Relaxed structures from a DFT study of La on Hf's site in HfS2 (P-3m1)

They can include metastable forms and reference structures, such as a clean host or a free molecule. Learned potentials proposed many of the starting structures, and made any amorphous part.

A periodic cell (Hf35LaS72, charge +2, atomic moments summing to 0.7 μB), relaxed in r2SCAN+rVV10:
108
Lattice="10.8913 -6.2881 -5.8801 0 12.5762 -5.8801 10.8913 6.2881 5.8801" pbc="T T T"
S 7.291 4.175 -7.29
S 10.897 4.161 -7.29
S 14.521 4.186 -7.274
S 5.453 7.337 -7.261
S 9.087 7.329 -7.293
S 12.718 7.328 -7.29
S 7.263 10.462 -7.258
S 10.895 10.452 -7.284
S 14.522 10.482 -7.258
S 18.183 10.507 -7.251
S 9.086 0.971 -7.229
S 12.711 0.991 -7.238
S 16.362 7.337 -7.25
S 3.639 10.481 -7.207
S 10.886 -2.332 -7.1
Hf 12.696 3.134 -5.856
Hf 7.276 6.28 -5.85
Hf 10.895 6.277 -5.865
Hf 10.905 -0.057 -5.805
Hf 14.561 0.068 -5.75
Hf 9.097 3.12 -5.848
Hf 5.473 3.17 -5.846
Hf 16.328 3.187 -5.835
Hf 3.642 6.318 -5.814
Hf 14.516 6.289 -5.846
Hf 18.152 6.31 -5.755
Hf 5.463 9.416 -5.806
Hf 9.082 9.409 -5.833
Hf 12.704 9.408 -5.841
Hf 16.334 9.421 -5.843
Hf 7.262 12.536 -5.82
Hf 10.873 12.525 -5.836
Hf 14.458 12.548 -5.795
Hf 7.254 0.022 -5.748
Hf 1.855 9.484 -5.689
Hf 3.64 12.525 -5.7
S 10.232 -5.613 -5.318
S 9.063 -1.148 -4.39
S 12.753 -1.104 -4.401
S 10.901 2.043 -4.407
S 7.274 2.111 -4.38
S 14.526 2.134 -4.373
S 5.484 5.22 -4.402
S 9.096 5.215 -4.427
S 12.705 5.223 -4.424
S 16.317 5.24 -4.375
S 7.287 8.355 -4.396
S 10.901 8.355 -4.412
S 14.532 8.379 -4.407
S 18.175 8.435 -4.377
S 1.871 11.527 -4.384
S 9.104 11.496 -4.387
S 12.672 11.495 -4.379
S 16.313 11.533 -4.396
S 19.975 11.765 -4.439
S 3.682 8.347 -4.341
S 5.519 11.501 -4.345
S 19.359 1.312 -1.725
S 2.252 1.224 -1.476
S 10.893 4.136 -1.508
S 9.033 7.381 -1.5
S 12.763 7.376 -1.501
S 10.94 16.355 -1.467
S 9.091 1.006 -1.412
S 12.684 1.016 -1.4
S 16.175 1.091 -1.369
S 7.281 4.192 -1.407
S 14.489 4.205 -1.396
S 18.042 4.228 -1.356
S 3.793 4.289 -1.42
S 16.385 7.326 -1.387
S 5.422 7.365 -1.396
S 7.236 10.532 -1.393
S 10.902 10.509 -1.407
S 14.569 10.498 -1.414
S 5.528 1.055 -1.327
S 9.065 13.578 -1.342
S 12.74 13.597 -1.33
Hf 10.896 6.298 -0.28
Hf 2.13 3.239 -0.109
Hf 17.997 0.036 -0.005
Hf 9.108 3.08 -0.035
Hf 12.675 3.092 -0.011
Hf 19.733 3.124 0
Hf 7.232 6.319 -0.028
Hf 14.553 6.33 -0.007
Hf 9.051 9.492 -0.036
Hf 12.764 9.479 -0.036
Hf 9.124 15.672 0.016
Hf 5.58 3.112 0.097
Hf 16.206 3.164 0.111
Hf 10.945 12.581 0.082
S 10.897 8.341 1.346
S 10.882 2.093 1.442
S 9.135 5.271 1.351
S 12.641 5.278 1.371
S 7.286 8.392 1.422
S 14.518 8.396 1.429
S 7.347 2.099 1.506
S 14.429 2.105 1.517
S 18.059 2.095 1.504
S 3.653 2.156 1.507
S 5.521 5.271 1.489
S 16.269 5.268 1.513
S 9.09 11.492 1.493
S 12.728 11.483 1.496
S 10.865 14.673 1.537
La 10.856 6.34 3.512

A periodic cell (Hf17LaS36, charge +3), relaxed in HSE06:
54
Lattice="10.8913 0 0 5.4457 9.4321 0 0 0 11.7602" pbc="T T T"
Hf 1.972 3.315 0.013
Hf 10.842 6.33 0.05
S 9.866 0.744 0.224
Hf 5.38 3.206 0.205
Hf 14.518 6.414 0.169
Hf 3.518 0.013 0.25
Hf 7.226 6.429 0.309
S 7.206 2.127 1.482
S 9.088 5.135 1.492
S 12.662 5.318 1.528
S 10.949 8.426 1.477
S 14.439 8.764 1.476
S 3.514 2.196 1.614
S 5.353 5.328 1.638
S 7.211 8.456 1.577
S 1.998 1.075 4.433
S 5.563 7.229 4.434
S 9.097 1.091 4.481
S 3.803 4.123 4.546
S 11.002 4.165 4.524
S 9.181 7.313 4.523
S 12.809 7.309 4.502
S 5.609 1.123 4.611
S 7.326 4.064 4.634
Hf 5.575 9.409 5.602
Hf 1.945 3.146 5.942
Hf 9.233 3.172 5.946
Hf 3.73 6.241 5.912
Hf 7.38 6.234 5.93
Hf 12.797 9.348 5.906
Hf 9.218 9.416 5.913
Hf 10.986 6.275 5.979
Hf 5.455 3.171 6.108
S 11.025 1.999 7.288
S 7.302 8.402 7.288
S 14.688 8.37 7.266
S 3.689 2.037 7.424
S 9.183 5.221 7.402
S 12.822 5.22 7.373
S 5.538 5.282 7.412
S 10.999 8.376 7.38
S 7.539 1.955 7.649
La 5.464 9.414 9.398
S 8.417 1.426 9.59
S 2.114 1.319 10.385
S 3.633 4.326 10.434
S 7.086 4.306 10.442
S 5.431 6.92 10.379
S 12.71 7.367 10.377
S 5.26 1.188 10.455
S 10.85 4.082 10.495
S 8.991 7.383 10.485
Hf 7.092 0.088 11.643
Hf 8.802 3.237 11.681

A periodic cell (Hf17LaS36, charge +2, net moment 1 μB), relaxed in HSE06:
54
Lattice="10.8913 0 0 5.4457 9.4321 0 0 0 11.7602" pbc="T T T"
Hf 7.373 -0.001 0.129
Hf 10.961 6.293 0.079
Hf 5.516 3.164 0.214
Hf 2.055 3.337 0.19
Hf 3.741 6.443 0.243
S 0.646 1.052 0.294
Hf 7.323 6.372 0.254
Hf 9.292 9.405 0.352
S 14.653 8.535 1.431
S 7.46 2.149 1.53
S 9.179 5.17 1.5
S 5.523 5.284 1.643
S 12.756 5.298 1.619
S 11.056 8.332 1.629
S 7.327 8.484 1.604
S 3.71 2.166 1.674
S 1.793 1.092 4.409
S 8.953 1.081 4.391
S 5.373 7.275 4.409
S 5.357 1.081 4.463
S 3.574 4.166 4.482
S 7.162 4.183 4.472
S 10.817 4.18 4.484
S 8.992 7.337 4.485
S 12.636 7.33 4.475
Hf 10.82 0.004 5.609
Hf 3.593 0.008 5.884
Hf 7.149 0.014 5.852
Hf 8.962 3.162 5.881
Hf 12.655 3.171 5.905
Hf 7.185 6.249 5.893
Hf 10.817 6.286 5.917
Hf 14.443 6.252 5.873
Hf 5.372 3.145 5.973
S 10.806 2.031 7.277
S 7.196 2.076 7.327
S 8.993 5.23 7.346
S 5.364 5.258 7.347
S 7.132 8.419 7.276
S 10.824 8.399 7.336
S 14.479 8.409 7.254
S 3.533 2.079 7.371
S 12.64 5.242 7.35
La 16.177 9.382 9.39
S 8.551 1.324 10.129
S 7.235 4.292 10.428
S 5.551 6.892 10.355
S 12.805 7.343 10.442
S 5.404 1.097 10.534
S 2.089 1.199 10.533
S 11.034 4.139 10.478
S 3.735 4.217 10.505
S 9.141 7.415 10.525
Hf 8.974 3.228 11.629

A periodic cell (Hf17LaS36, charge +1), relaxed in HSE06:
54
Lattice="10.8913 0 0 5.4457 9.4321 0 0 0 11.7602" pbc="T T T"
Hf 7.344 0.009 0.029
Hf 10.965 6.334 0.042
Hf 5.568 3.143 0.174
Hf 2.06 3.443 0.16
Hf 3.802 6.442 0.154
Hf 7.396 6.344 0.278
S 11.332 1.425 0.392
Hf 9.195 9.387 0.454
S 14.726 8.578 1.236
S 7.527 2.128 1.458
S 9.27 5.09 1.458
S 5.525 5.261 1.6
S 12.794 5.386 1.588
S 11.099 8.356 1.6
S 3.71 2.215 1.651
S 7.418 8.296 1.665
S 1.778 1.071 4.444
S 8.954 1.06 4.422
S 5.363 7.275 4.438
S 5.334 1.049 4.477
S 3.542 4.163 4.485
S 7.162 4.182 4.486
S 10.817 4.166 4.51
S 8.987 7.331 4.536
S 12.624 7.319 4.497
Hf 16.26 9.424 5.676
Hf 3.571 0.001 5.928
Hf 7.141 0.001 5.871
Hf 5.347 3.134 5.94
Hf 8.961 3.147 5.898
Hf 12.643 3.149 5.932
Hf 7.171 6.247 5.921
Hf 14.434 6.244 5.89
Hf 10.811 6.271 5.949
S 10.796 2.014 7.319
S 7.167 2.078 7.307
S 5.348 5.23 7.342
S 7.111 8.411 7.329
S 14.47 8.398 7.285
S 3.534 2.082 7.382
S 8.983 5.215 7.36
S 12.639 5.227 7.363
S 10.818 8.386 7.355
La 16.114 9.345 9.581
S 8.466 1.332 9.999
S 5.623 6.809 10.283
S 7.307 4.255 10.426
S 11.087 4.276 10.37
S 12.823 7.341 10.381
S 5.313 1.069 10.541
S 3.783 4.204 10.454
S 9.134 7.453 10.526
S 1.955 1.241 10.672
Hf 9.123 3.169 11.558

A periodic cell (Hf17LaS36, charge -1), relaxed in HSE06:
54
Lattice="10.8913 0 0 5.4457 9.4321 0 0 0 11.7602" pbc="T T T"
Hf 5.453 3.137 0.051
Hf 1.849 3.155 0.063
Hf 9.068 3.154 0.071
Hf 3.64 6.269 0.06
Hf 7.273 6.266 0.069
Hf 9.107 9.43 0.061
Hf 12.703 9.426 0.058
S 10.907 2.104 1.374
S 7.29 8.375 1.388
S 14.525 8.374 1.38
S 3.652 2.094 1.518
S 7.264 2.094 1.514
S 5.459 5.227 1.516
S 12.702 5.245 1.483
S 9.111 5.251 1.487
S 10.901 8.358 1.482
S 5.441 1.038 4.442
S 1.813 1.052 4.444
S 9.068 1.052 4.446
S 3.615 4.2 4.441
S 7.268 4.2 4.441
S 5.441 7.337 4.446
S 10.885 4.195 4.454
S 9.072 7.34 4.455
S 12.699 7.34 4.456
Hf 3.627 0.005 5.884
Hf 7.254 0.005 5.886
Hf 10.886 0.005 5.861
Hf 5.442 3.146 5.854
Hf 9.069 3.147 5.885
Hf 12.703 3.147 5.881
Hf 7.256 6.287 5.883
Hf 10.885 6.289 5.895
Hf 14.516 6.288 5.882
S 3.636 2.107 7.298
S 7.244 2.106 7.303
S 10.886 2.092 7.32
S 5.439 5.227 7.298
S 9.068 5.24 7.325
S 12.704 5.24 7.323
S 7.249 8.389 7.319
S 10.886 8.389 7.324
S 14.523 8.389 7.319
S 2.211 1.264 10.202
S 8.712 1.256 10.212
S 5.455 6.895 10.207
S 12.717 7.327 10.347
S 5.456 1.063 10.379
S 3.659 4.179 10.377
S 7.264 4.185 10.388
S 10.904 4.188 10.353
S 9.093 7.326 10.352
La 5.476 9.429 11.158
Hf 10.905 6.28 11.759

A periodic cell (Hf17LaS36, net moment 1 μB), relaxed in HSE06:
54
Lattice="10.8913 0 0 5.4457 9.4321 0 0 0 11.7602" pbc="T T T"
Hf 3.634 6.295 0.043
Hf 10.885 6.265 0
Hf 9.06 3.135 0.082
Hf 1.845 3.173 0.128
Hf 5.469 3.16 0.145
Hf 7.255 6.278 0.058
Hf 9.123 9.403 0.146
Hf 12.71 9.402 0.078
S 14.654 8.452 1.248
S 10.907 1.959 1.25
S 7.151 8.455 1.255
S 7.273 2.062 1.541
S 9.084 5.233 1.476
S 5.44 5.265 1.532
S 12.706 5.263 1.493
S 10.923 8.335 1.514
S 3.647 2.088 1.564
S 3.612 4.205 4.449
S 5.445 1.035 4.455
S 1.812 1.051 4.458
S 9.072 1.054 4.46
S 7.275 4.203 4.454
S 10.889 4.19 4.469
S 5.444 7.337 4.455
S 9.069 7.339 4.472
S 12.707 7.338 4.469
Hf 3.63 0.007 5.894
Hf 7.258 0.002 5.897
Hf 10.888 -0.001 5.86
Hf 1.817 3.147 5.893
Hf 9.071 3.147 5.899
Hf 5.44 3.15 5.852
Hf 3.632 6.288 5.893
Hf 7.252 6.288 5.898
Hf 10.889 6.289 5.904
S 3.643 2.108 7.301
S 7.242 2.108 7.3
S 10.893 2.081 7.338
S 5.441 5.225 7.304
S 9.068 5.243 7.331
S 12.71 5.24 7.328
S 7.247 8.394 7.337
S 10.887 8.389 7.329
S 14.531 8.39 7.333
S 2.364 1.311 10.213
S 8.598 1.264 10.183
S 5.437 6.847 10.175
S 5.441 1.089 10.398
S 3.672 4.151 10.408
S 7.24 4.166 10.418
S 10.906 4.161 10.378
S 9.085 7.347 10.376
S 12.69 7.321 10.361
La 0.043 0.045 10.818

A periodic cell (Hf17LaS36, charge +3), relaxed in DD-RSH-CAM:
54
Lattice="10.8913 0 0 5.4457 9.4321 0 0 0 11.7602" pbc="T T T"
Hf 1.968 3.313 0.014
Hf 10.841 6.331 0.049
S 9.867 0.742 0.221
Hf 5.38 3.207 0.211
Hf 14.519 6.417 0.172
Hf 3.516 0.016 0.253
Hf 7.224 6.429 0.313
S 7.209 2.126 1.488
S 9.089 5.135 1.497
S 12.659 5.318 1.531
S 10.951 8.427 1.479
S 14.442 8.772 1.476
S 3.511 2.196 1.621
S 5.351 5.33 1.646
S 7.203 8.461 1.581
S 2.001 1.077 4.425
S 5.563 7.227 4.426
S 9.094 1.093 4.473
S 3.807 4.121 4.544
S 11.002 4.165 4.521
S 9.181 7.313 4.519
S 12.809 7.309 4.497
S 5.609 1.125 4.608
S 7.324 4.062 4.632
Hf 5.576 9.409 5.594
Hf 1.946 3.146 5.942
Hf 9.233 3.171 5.947
Hf 3.731 6.241 5.91
Hf 7.379 6.234 5.929
Hf 12.797 9.348 5.905
Hf 9.217 9.417 5.912
Hf 10.986 6.275 5.98
Hf 5.456 3.171 6.114
S 11.026 1.996 7.288
S 7.301 8.403 7.288
S 14.69 8.37 7.264
S 3.687 2.035 7.43
S 9.182 5.222 7.406
S 12.824 5.221 7.376
S 5.538 5.285 7.418
S 10.999 8.378 7.383
S 7.543 1.951 7.654
La 5.466 9.408 9.401
S 8.421 1.423 9.591
S 2.118 1.32 10.378
S 3.631 4.326 10.435
S 7.086 4.305 10.442
S 5.432 6.909 10.372
S 12.711 7.367 10.373
S 5.258 1.193 10.453
S 10.85 4.083 10.489
S 8.986 7.387 10.485
Hf 7.092 0.09 11.64
Hf 8.805 3.237 11.682

A periodic cell (Hf17LaS36, charge +2, net moment 1 μB), relaxed in DD-RSH-CAM:
54
Lattice="10.8913 0 0 5.4457 9.4321 0 0 0 11.7602" pbc="T T T"
Hf 7.373 0 0.128
Hf 10.96 6.297 0.079
Hf 5.519 3.163 0.219
Hf 2.054 3.336 0.191
Hf 3.743 6.444 0.245
S 0.645 1.051 0.291
Hf 7.324 6.371 0.257
Hf 9.286 9.407 0.361
S 14.662 8.542 1.429
S 7.467 2.149 1.532
S 9.182 5.167 1.502
S 12.755 5.3 1.621
S 11.057 8.335 1.632
S 7.325 8.479 1.617
S 3.709 2.169 1.682
S 5.523 5.285 1.65
S 1.793 1.093 4.404
S 8.952 1.082 4.385
S 5.372 7.274 4.403
S 5.356 1.083 4.46
S 3.573 4.165 4.48
S 7.16 4.182 4.469
S 10.816 4.179 4.479
S 8.991 7.337 4.481
S 12.635 7.329 4.469
Hf 10.819 0.004 5.606
Hf 7.149 0.014 5.849
Hf 3.593 0.009 5.882
Hf 8.961 3.162 5.88
Hf 12.654 3.171 5.905
Hf 7.184 6.249 5.891
Hf 10.816 6.285 5.916
Hf 14.442 6.253 5.871
Hf 5.37 3.145 5.974
S 10.805 2.03 7.277
S 7.197 2.075 7.329
S 8.992 5.23 7.348
S 5.362 5.259 7.349
S 7.131 8.419 7.275
S 10.824 8.399 7.336
S 14.478 8.409 7.253
S 3.531 2.078 7.374
S 12.64 5.243 7.352
La 16.178 9.377 9.393
S 8.546 1.324 10.12
S 7.236 4.29 10.429
S 5.553 6.884 10.351
S 12.807 7.342 10.44
S 5.401 1.098 10.537
S 2.089 1.201 10.533
S 11.038 4.144 10.474
S 3.738 4.216 10.507
S 9.137 7.419 10.526
Hf 8.98 3.225 11.625

A periodic cell (Hf17LaS36, charge +1), relaxed in DD-RSH-CAM:
54
Lattice="10.8913 0 0 5.4457 9.4321 0 0 0 11.7602" pbc="T T T"
Hf 7.345 0.01 0.03
Hf 10.964 6.335 0.042
Hf 5.569 3.144 0.176
Hf 2.059 3.441 0.162
Hf 3.802 6.443 0.158
Hf 7.394 6.343 0.28
S 11.337 1.416 0.386
Hf 9.193 9.391 0.463
S 14.732 8.584 1.236
S 7.53 2.129 1.46
S 9.271 5.087 1.46
S 5.523 5.261 1.607
S 12.792 5.387 1.592
S 11.1 8.356 1.605
S 3.71 2.219 1.659
S 7.413 8.296 1.673
S 1.78 1.071 4.438
S 8.952 1.061 4.415
S 5.363 7.273 4.432
S 5.333 1.049 4.474
S 3.542 4.162 4.482
S 7.162 4.183 4.482
S 10.816 4.167 4.506
S 8.986 7.332 4.532
S 12.623 7.318 4.492
Hf 16.259 9.424 5.669
Hf 3.57 0.001 5.929
Hf 7.142 0.001 5.87
Hf 5.349 3.134 5.941
Hf 8.96 3.146 5.897
Hf 12.642 3.148 5.931
Hf 7.17 6.248 5.92
Hf 14.434 6.245 5.888
Hf 10.809 6.272 5.949
S 10.796 2.011 7.319
S 7.17 2.076 7.31
S 5.348 5.232 7.346
S 7.109 8.412 7.329
S 14.471 8.399 7.286
S 3.534 2.082 7.386
S 8.982 5.214 7.363
S 12.639 5.227 7.366
S 10.819 8.387 7.358
La 16.116 9.343 9.579
S 8.46 1.331 9.993
S 5.621 6.8 10.279
S 7.308 4.255 10.424
S 11.09 4.278 10.367
S 12.825 7.341 10.38
S 5.31 1.07 10.542
S 3.782 4.203 10.453
S 9.13 7.459 10.53
S 1.958 1.24 10.67
Hf 9.128 3.166 11.555

A periodic cell (Hf17LaS36, charge -1), relaxed in DD-RSH-CAM:
54
Lattice="10.8913 0 0 5.4457 9.4321 0 0 0 11.7602" pbc="T T T"
Hf 5.46 3.135 0.052
Hf 9.07 3.146 0.074
Hf 1.843 3.151 0.068
Hf 3.638 6.278 0.065
Hf 7.278 6.26 0.072
Hf 9.112 9.43 0.065
Hf 12.713 9.426 0.061
S 10.907 2.086 1.369
S 7.269 8.386 1.361
S 14.544 8.387 1.375
S 3.655 2.097 1.517
S 7.267 2.091 1.518
S 5.457 5.226 1.515
S 9.117 5.246 1.487
S 12.699 5.245 1.479
S 10.908 8.357 1.478
S 5.441 1.041 4.444
S 1.812 1.051 4.447
S 9.067 1.05 4.447
S 3.617 4.202 4.44
S 7.263 4.201 4.443
S 5.438 7.336 4.442
S 10.885 4.198 4.458
S 9.071 7.338 4.458
S 12.701 7.339 4.455
Hf 3.627 0.005 5.885
Hf 7.253 0.002 5.886
Hf 10.885 -0.001 5.859
Hf 5.439 3.148 5.859
Hf 9.066 3.145 5.884
Hf 12.706 3.147 5.88
Hf 7.249 6.29 5.882
Hf 10.887 6.293 5.896
Hf 14.518 6.289 5.881
S 3.634 2.105 7.303
S 7.243 2.103 7.303
S 10.887 2.09 7.314
S 5.438 5.232 7.303
S 9.065 5.242 7.319
S 12.707 5.24 7.321
S 7.249 8.39 7.318
S 10.885 8.392 7.325
S 14.522 8.388 7.318
S 2.211 1.26 10.207
S 8.709 1.257 10.206
S 5.458 6.897 10.215
S 12.715 7.33 10.349
S 5.462 1.06 10.383
S 3.659 4.179 10.388
S 7.271 4.182 10.39
S 10.901 4.185 10.356
S 9.087 7.33 10.353
La 0.017 0.007 11.14
Hf 10.902 6.281 11.756

A periodic cell (Hf17LaS36, net moment 1 μB), relaxed in DD-RSH-CAM:
54
Lattice="10.8913 0 0 5.4457 9.4321 0 0 0 11.7602" pbc="T T T"
Hf 3.634 6.296 0.044
Hf 10.886 6.264 0
Hf 9.06 3.134 0.084
Hf 1.846 3.171 0.13
Hf 5.468 3.161 0.147
Hf 7.254 6.279 0.06
Hf 12.71 9.401 0.081
Hf 9.121 9.404 0.15
S 10.907 1.95 1.248
S 14.662 8.456 1.246
S 7.142 8.46 1.255
S 7.272 2.061 1.545
S 9.085 5.234 1.479
S 5.439 5.266 1.537
S 12.706 5.263 1.497
S 10.922 8.333 1.518
S 3.647 2.087 1.571
S 3.612 4.205 4.445
S 5.445 1.034 4.45
S 1.813 1.051 4.455
S 9.071 1.053 4.457
S 7.276 4.204 4.45
S 10.889 4.19 4.468
S 5.444 7.336 4.452
S 9.069 7.34 4.47
S 12.707 7.339 4.466
Hf 3.63 0.008 5.894
Hf 7.258 0.003 5.897
Hf 10.888 -0.001 5.858
Hf 1.819 3.146 5.893
Hf 5.441 3.149 5.851
Hf 9.07 3.145 5.9
Hf 3.631 6.287 5.893
Hf 7.252 6.288 5.898
Hf 10.889 6.289 5.904
S 3.643 2.108 7.304
S 7.241 2.108 7.305
S 10.893 2.081 7.341
S 5.441 5.225 7.307
S 9.068 5.242 7.334
S 12.71 5.239 7.331
S 7.247 8.395 7.339
S 10.887 8.39 7.332
S 14.531 8.391 7.335
S 2.372 1.313 10.207
S 8.593 1.265 10.179
S 5.436 6.845 10.171
S 5.439 1.09 10.395
S 3.672 4.151 10.405
S 7.24 4.166 10.418
S 10.908 4.157 10.376
S 9.084 7.349 10.376
S 12.691 7.322 10.358
La 0.046 0.047 10.803

A periodic cell (Hf17LaS36, charge +2, atomic moments summing to 0.7 μB), relaxed in r2SCAN+rVV10:
54
Lattice="10.8913 0 0 5.4457 9.4321 0 0 0 11.7602" pbc="T T T"
Hf 10.955 6.295 0.086
Hf 12.803 9.428 0.132
Hf 5.51 3.157 0.207
Hf 2.058 3.348 0.185
Hf 3.736 6.424 0.243
S 0.639 1.065 0.289
Hf 7.335 6.377 0.258
Hf 9.289 9.395 0.354
S 14.65 8.525 1.421
S 7.457 2.151 1.525
S 9.177 5.174 1.51
S 5.531 5.28 1.635
S 12.748 5.3 1.624
S 11.048 8.33 1.635
S 7.335 8.464 1.613
S 3.71 2.161 1.667
S 1.791 1.092 4.41
S 8.957 1.078 4.402
S 5.372 7.278 4.413
S 5.355 1.082 4.469
S 3.572 4.17 4.475
S 7.162 4.185 4.477
S 10.829 4.184 4.489
S 8.995 7.338 4.485
S 12.637 7.325 4.478
Hf 10.828 0.003 5.614
Hf 3.59 0.008 5.883
Hf 7.145 0.008 5.852
Hf 8.968 3.171 5.88
Hf 12.666 3.17 5.901
Hf 14.443 6.247 5.87
Hf 7.188 6.253 5.891
Hf 10.817 6.289 5.92
Hf 5.362 3.152 5.97
S 14.476 8.403 7.247
S 10.814 2.04 7.271
S 7.191 2.081 7.316
S 8.993 5.236 7.346
S 12.64 5.239 7.347
S 5.366 5.261 7.345
S 7.14 8.414 7.277
S 10.818 8.4 7.335
S 3.538 2.076 7.37
La 16.182 9.382 9.372
S 8.553 1.326 10.146
S 7.232 4.293 10.428
S 5.551 6.894 10.371
S 12.805 7.337 10.448
S 5.399 1.095 10.529
S 2.092 1.203 10.537
S 11.031 4.148 10.479
S 3.74 4.212 10.49
S 9.145 7.412 10.52
Hf 8.969 3.246 11.632
